Relaxed structures: YLuO3

In YLuO3, one Lu atom in 6 (site 2 of 3) was replaced by Ti, Zr or Ba. All runs used one cell of 30 atoms, in which the atoms and the lattice relaxed.

YLuO3 (Cm), relaxed in HSE06:
{"group": "Cm", "cell": {"a": 13.828, "b": 3.445, "c": 8.503, "beta": 99.97}, "sites": [["Lu", "2a", 0.1927, 0.5, 0.1374], ["Lu", "2a", 0.3081, 0, 0.8619], ["Lu", "2a", 0.3653, 0, 0.5132], ["O", "2a", 0.0277, 0.5, 0.6557], ["O", "2a", 0.1285, 0, 0.2809], ["O", "2a", 0.1754, 0, 0.9718], ["O", "2a", 0.2075, 0, 0.6259], ["O", "2a", 0.2949, 0.5, 0.376], ["O", "2a", 0.3246, 0.5, 0.0275], ["O", "2a", 0.3712, 0.5, 0.7168], ["O", "2a", 0.4701, 0, 0.3449], ["O", "2a", 0.4991, 0, 0.9998], ["Y", "2a", 0.0323, 0, 0.8147], ["Y", "2a", 0.1361, 0.5, 0.4872], ["Y", "2a", 0.4664, 0.5, 0.1864]]}

YLuO3 (Cm), relaxed in PBEsol:
{"group": "Cm", "cell": {"a": 13.702, "b": 3.43, "c": 8.453, "beta": 99.76}, "sites": [["Lu", "2a", 0.1927, 0.5, 0.1374], ["Lu", "2a", 0.3083, 0, 0.8616], ["Lu", "2a", 0.3657, 0, 0.5139], ["O", "2a", 0.0264, 0.5, 0.6546], ["O", "2a", 0.1294, 0, 0.2814], ["O", "2a", 0.1757, 0, 0.9728], ["O", "2a", 0.2066, 0, 0.6277], ["O", "2a", 0.2959, 0.5, 0.375], ["O", "2a", 0.3243, 0.5, 0.0264], ["O", "2a", 0.3702, 0.5, 0.7158], ["O", "2a", 0.4709, 0, 0.3459], ["O", "2a", 0.4991, 0, 0.9998], ["Y", "2a", 0.0328, 0, 0.8142], ["Y", "2a", 0.1361, 0.5, 0.4865], ["Y", "2a", 0.4659, 0.5, 0.1869]]}

YLuO3 (Cm), relaxed in r2SCAN:
{"group": "Cm", "cell": {"a": 13.8, "b": 3.445, "c": 8.497, "beta": 99.76}, "sites": [["Lu", "2a", 0.193, 0.5, 0.1375], ["Lu", "2a", 0.3081, 0, 0.8615], ["Lu", "2a", 0.3657, 0, 0.5138], ["O", "2a", 0.0269, 0.5, 0.6548], ["O", "2a", 0.1291, 0, 0.2808], ["O", "2a", 0.1758, 0, 0.9726], ["O", "2a", 0.2071, 0, 0.6275], ["O", "2a", 0.2958, 0.5, 0.3752], ["O", "2a", 0.3242, 0.5, 0.0265], ["O", "2a", 0.3706, 0.5, 0.7161], ["O", "2a", 0.4702, 0, 0.3459], ["O", "2a", 0.4989, 0, 0.9997], ["Y", "2a", 0.0328, 0, 0.8146], ["Y", "2a", 0.1362, 0.5, 0.4867], ["Y", "2a", 0.4657, 0.5, 0.1867]]}

Ti substituting for Lu (site 2 of 3) in YLuO3 (Cm), 1 in 6, spin-polarized, relaxed in HSE06:
30
Lattice="-0.0022 -6.8472 0.0091 6.9001 -1.7097 0.0351 -1.4616 3.4121 8.2959" pbc="T T T"
O 4.482 -4.984 0.142
O 4.433 -1.874 0.135
O 0.251 -1.703 0.14
Lu 2.398 -1.735 1.119
Lu 2.5 -5.118 1.187
Y 6.117 -5.134 1.622
Y 6.166 -1.73 1.556
O 1.34 -3.483 2.365
O 1.362 0.05 2.388
O 5.988 -6.878 2.911
O 6.051 -3.403 2.927
O 3.655 -5.128 3.035
O 3.466 -1.722 3.102
Lu 1.089 -5.148 4.06
Lu 1.164 -1.705 4.071
Y 4.28 -3.418 4.278
Y 4.239 0 4.346
O 1.934 -3.442 5.187
O 1.933 0.015 5.237
O -0.547 -1.71 5.473
O -0.561 1.707 5.461
O 4.074 -5.164 5.996
O 4.032 -1.676 5.996
Y -0.731 -3.428 6.794
Y -0.788 0.007 6.799
Lu 3.01 -3.442 7.164
Ti 2.825 -0.021 7.162
O 1.006 -0.06 8.026
O 1.058 -3.404 8.107
O 5.317 -3.443 8.313

Ti substituting for Lu (site 2 of 3) in YLuO3 (Cm), 1 in 6, spin-polarized, relaxed in PBEsol:
30
Lattice="0.001 -6.8087 0.0045 6.8246 -1.7032 0.0583 -1.4176 3.399 8.2603" pbc="T T T"
O 4.44 -4.941 0.145
O 0.246 -1.697 0.143
O 4.387 -1.869 0.158
Lu 2.382 -1.728 1.125
Lu 2.484 -5.08 1.185
Y 6.032 -5.103 1.648
Y 6.091 -1.722 1.58
O 1.348 -3.462 2.361
O 1.378 0.052 2.392
O 5.955 -6.845 2.931
O 3.681 -5.094 2.993
O 6.02 -3.382 2.953
O 3.458 -1.718 3.087
Lu 1.083 -5.116 4.037
Lu 1.158 -1.696 4.051
Y 4.243 -3.401 4.285
Y 4.201 -0.002 4.343
O 1.932 -3.424 5.172
O 1.904 0.017 5.226
O -0.545 -1.706 5.444
O -0.551 1.707 5.432
O 4.016 -5.167 6.001
O 3.987 -1.647 5.992
Y -0.698 -3.41 6.772
Y -0.748 0.01 6.768
Ti 2.843 -0.011 7.099
Lu 3.003 -3.417 7.155
O 1.036 -0.048 7.985
O 1.076 -3.375 8.085
O 5.279 -3.418 8.297

Ti substituting for Lu (site 2 of 3) in YLuO3 (Cm), 1 in 6, spin-polarized, relaxed in r2SCAN:
30
Lattice="-0.0001 -6.8477 0.0093 6.8864 -1.7119 0.0455 -1.4473 3.4125 8.2984" pbc="T T T"
O 4.476 -4.982 0.132
O 4.414 -1.874 0.139
O 0.253 -1.702 0.15
Lu 2.395 -1.734 1.128
Lu 2.501 -5.116 1.198
Y 6.148 -1.734 1.563
Y 6.082 -5.137 1.651
O 1.345 -3.491 2.379
O 1.379 0.059 2.395
O 5.993 -6.892 2.935
O 3.719 -5.125 2.994
O 6.068 -3.397 2.954
O 3.47 -1.728 3.096
Lu 1.075 -5.149 4.063
Lu 1.166 -1.707 4.074
Y 4.284 -3.419 4.292
Y 4.233 -0.001 4.352
O 1.924 -3.448 5.198
O 1.931 0.021 5.233
O -0.532 -1.706 5.477
O -0.56 1.705 5.463
O 4.067 -5.164 5.998
O 4.02 -1.682 6
Y -0.711 -3.427 6.799
Y -0.783 0.007 6.815
Lu 3.009 -3.448 7.173
Ti 2.828 -0.032 7.157
O 1.013 -0.059 8.044
O 1.072 -3.401 8.123
O 5.305 -3.446 8.326

Zr substituting for Lu (site 2 of 3) in YLuO3 (Cm), 1 in 6, spin-polarized, relaxed in HSE06:
30
Lattice="0.0003 -6.8888 0.0005 6.8891 -1.7225 0.0448 -1.4461 3.4438 8.3482" pbc="T T T"
O 0.119 -5.151 0.057
O 4.413 -5.179 0.257
O 4.477 -1.708 0.261
Lu 2.408 -5.155 1.143
Lu 2.525 -1.734 1.202
Y 6.148 -5.179 1.589
Y 6.168 -1.709 1.623
O 1.366 -3.405 2.334
O 1.365 -0.034 2.388
O 6.018 -6.878 2.937
O 6.01 -3.455 2.911
O 3.449 -5.163 3.15
O 3.532 -1.725 3.146
Lu 1.158 -5.174 4.079
Lu 1.14 -1.72 4.063
Y 4.27 -3.45 4.322
Y 4.229 0.004 4.383
O 1.904 -3.441 5.207
O 1.93 -0.007 5.27
O -0.542 -1.729 5.464
O -0.539 1.729 5.478
O 4.061 -5.125 6.062
O 4.078 -1.768 6.066
Y -0.72 -3.44 6.794
Y -0.67 -0.004 6.78
Lu 2.942 -3.444 7.195
Zr 3.116 -0.005 7.243
O 0.98 -3.486 8.147
O 1.076 0.036 8.088
O 5.241 -0.013 8.264

Zr substituting for Lu (site 2 of 3) in YLuO3 (Cm), 1 in 6, spin-polarized, relaxed in PBEsol:
30
Lattice="0.0009 -6.8463 -0.0007 6.8279 -1.7125 0.0464 -1.4311 3.4242 8.3127" pbc="T T T"
O 0.079 -5.121 0.045
O 4.366 -5.123 0.249
O 4.424 -1.723 0.238
Lu 2.386 -5.127 1.152
Lu 2.487 -1.719 1.204
Y 6.097 -5.141 1.577
Y 6.078 -1.705 1.64
O 1.373 -3.382 2.334
O 1.359 -0.038 2.389
O 6.001 -6.824 2.936
O 5.977 -3.446 2.917
O 3.427 -5.135 3.115
O 3.57 -1.712 3.075
Lu 1.153 -5.14 4.056
Lu 1.111 -1.708 4.051
Y 4.229 -3.43 4.311
Y 4.228 0.005 4.345
O 1.918 -3.411 5.176
O 1.914 -0.013 5.264
O -0.552 -1.726 5.442
O -0.521 1.73 5.451
O 4.001 -5.138 6.042
O 4.024 -1.71 6.044
Y -0.665 0.002 6.747
Y -0.724 -3.422 6.789
Lu 2.924 -3.418 7.169
Zr 3.044 -0.005 7.189
O 0.984 -3.455 8.122
O 1.063 0.032 8.063
O 5.211 -0.014 8.247

Zr substituting for Lu (site 2 of 3) in YLuO3 (Cm), 1 in 6, spin-polarized, relaxed in r2SCAN:
30
Lattice="0.0009 -6.8933 0.0003 6.8774 -1.7243 0.057 -1.4292 3.4465 8.3481" pbc="T T T"
O 0.12 -5.154 0.057
O 4.4 -5.184 0.259
O 4.464 -1.707 0.263
Lu 2.406 -5.159 1.154
Lu 2.518 -1.733 1.211
Y 6.135 -5.183 1.601
Y 6.154 -1.711 1.637
O 1.374 -3.41 2.345
O 1.375 -0.032 2.397
O 6.018 -3.458 2.928
O 6.026 -6.883 2.956
O 3.455 -5.166 3.141
O 3.538 -1.728 3.137
Lu 1.158 -5.176 4.076
Lu 1.143 -1.722 4.061
Y 4.27 -3.454 4.335
Y 4.229 0.004 4.388
O 1.899 -3.443 5.217
O 1.92 -0.007 5.279
O -0.528 -1.731 5.457
O -0.526 1.731 5.472
O 4.058 -5.126 6.075
O 4.074 -1.771 6.079
Y -0.696 -3.441 6.792
Y -0.643 -0.005 6.775
Lu 2.944 -3.446 7.202
Zr 3.119 -0.005 7.245
O 1.089 0.038 8.104
O 0.995 -3.488 8.161
O 5.248 -0.015 8.277

Ba substituting for Lu (site 2 of 3) in YLuO3 (Cm), 1 in 6, spin-polarized, relaxed in HSE06:
30
Lattice="0.0026 -7.0974 0.0324 6.9655 -1.778 -0.1322 -1.6918 3.5087 8.4847" pbc="T T T"
O 0.077 -1.754 0.108
O 4.494 -5.421 0.159
O 4.438 -1.629 0.282
Lu 2.453 -1.726 1.118
Lu 2.572 -5.266 1.208
Y 6.324 -1.792 1.297
Y 6.077 -5.355 1.614
O 1.51 0.155 2.4
O 1.228 -3.763 2.666
O 5.955 -7.258 2.786
O 6.24 -3.473 2.816
O 4.017 -5.269 2.879
O 3.343 -1.891 3.139
Y 4.183 0.002 4.092
Lu 0.756 -5.322 4.183
Y 4.472 -3.522 4.237
Lu 1.125 -1.999 4.163
O 1.894 0.027 4.625
O 1.317 -3.706 5.565
O -0.9 1.635 5.605
O -0.519 -1.631 5.663
O 4.081 -5.121 5.81
O 3.86 -2.091 5.916
Y -0.775 -3.53 6.8
Y -1.144 -0.05 7.103
Ba 2.735 0.011 7.079
Lu 2.841 -3.595 7.292
O 5.165 -3.618 8.341
O 0.706 -3.525 8.393
O 0.621 -0.023 8.437

Ba substituting for Lu (site 2 of 3) in YLuO3 (Cm), 1 in 6, spin-polarized, relaxed in PBEsol:
30
Lattice="-0.0004 -7.0464 0.0495 6.9002 -1.7619 -0.1061 -1.6488 3.4622 8.44" pbc="T T T"
O 2.278 -3.495 -0.012
O 0.081 -1.721 0.079
O 4.452 -5.376 0.187
O 4.385 -1.597 0.311
Lu 2.416 -1.685 1.138
Lu 2.533 -5.227 1.238
Y 6.283 -1.779 1.319
Y 6.029 -5.333 1.648
O 1.492 0.168 2.329
O 1.246 -3.754 2.664
O 5.908 -7.208 2.821
O 6.205 -3.455 2.832
O 3.98 -5.237 2.89
O 3.306 -1.877 3.15
Y 4.142 0.002 4.111
Lu 0.784 -5.328 4.166
Y 4.439 -3.503 4.241
Lu 1.136 -1.994 4.162
O 1.889 -0.002 4.706
O 1.334 -3.705 5.548
O -0.506 -1.646 5.633
O -0.868 1.596 5.562
O 4.049 -5.102 5.809
O 3.832 -2.087 5.914
Y -0.751 -3.536 6.768
Y -1.103 -0.065 7.067
Ba 2.729 -0.001 7.083
Lu 2.835 -3.588 7.278
O 5.134 -3.608 8.324
O 0.745 -3.508 8.342

Ba substituting for Lu (site 2 of 3) in YLuO3 (Cm), 1 in 6, spin-polarized, relaxed in r2SCAN:
30
Lattice="0.0005 -7.0922 0.0394 6.9509 -1.7744 -0.1202 -1.6747 3.4973 8.4911" pbc="T T T"
O 2.293 -3.523 -0.016
O 0.075 -1.744 0.095
O 4.482 -5.415 0.172
O 4.416 -1.611 0.298
Lu 2.443 -1.71 1.136
Lu 2.565 -5.259 1.229
Y 6.316 -1.791 1.311
Y 6.074 -5.358 1.629
O 1.515 0.162 2.354
O 1.245 -3.773 2.678
O 5.951 -7.255 2.813
O 6.247 -3.474 2.837
O 4.007 -5.267 2.892
O 3.332 -1.889 3.148
Y 4.176 0 4.115
Lu 0.772 -5.336 4.188
Lu 1.136 -2.008 4.179
Y 4.465 -3.522 4.251
O 1.885 0.013 4.662
O 1.337 -3.72 5.576
O -0.88 1.621 5.602
O -0.502 -1.641 5.67
O 4.074 -5.125 5.829
O 3.852 -2.092 5.93
Y -0.767 -3.542 6.812
Y -1.129 -0.055 7.109
Ba 2.723 0.01 7.095
Lu 2.844 -3.597 7.312
O 5.152 -3.621 8.355
O 0.723 -3.52 8.403
